Crystal record: Ni3Ga2Sn2 (Cm)

The starting structure is that of Ni3Sn4 (C2/m), with half of the Sn replaced by Ga in one ordered arrangement.

Method
VASP relaxed the cell in PBE, with PBE PAW potentials (Ni, Ga_d, Sn_d), a 450 eV cutoff, Gaussian smearing of 0.1 eV. A copy was also relaxed with the machine-learned potential MACE-MPA-0.

Computing times, on virtual CPUs of a shared server
Method | k-points | One run
PBE (VASP) | 9×9×7 | 3.1 min on 4 CPUs
r2SCAN+rVV10 (VASP) | 9×9×7 | 15 min on 12 CPUs
MACE-MPA-0 | n/a | under 1 s on 1 CPU
One run is the wall time to compute the 7-atom cell from scratch, at fixed geometry with those k-points, plus any analysis of its bands, orbitals and charges, which differs between methods.

The density of states is a broadened average over interpolated bands, and can be 20% or more from the value at the Fermi level itself. The properties listed below are for a state with no moment on Ni. The k-mesh alone can make changes of about 3% in the density of states, so its trend here is hardly resolved.

Structure
The crystal is monoclinic (Cm). Its primitive cell in extended XYZ format, in Å:
7
Lattice="-5.9383 -1.9912 -0.0036 -5.9383 1.9912 -0.0036 1.3925 0 -4.8913" pbc="T T T"
Ni -10.421 0 -4.82
Ni -2.117 0 -1.654
Ni -8.489 0 -3.255
Ga -4.053 0 -3.351
Ga -9.598 0 -0.989
Sn -6.302 0 -1.517
Sn -0.955 0 -4.008

Properties
Property | PBE | MACE-MPA-0
Formation energy (eV/atom) | −0.245 | −0.253
Volume per atom (Å³) | 16.53 | 16.47
Bulk modulus (GPa) | n/a | 95
Density of states at E_F (states/eV per atom) | 0.48 | n/a

It has no band gap in PBE. Local-orbital LDA in the program CP2K disagrees on the volume per atom, giving 15.26 Å³.

Stability
At 0 K, MACE-MPA-0 finds no imaginary vibration in a supercell of 56 atoms.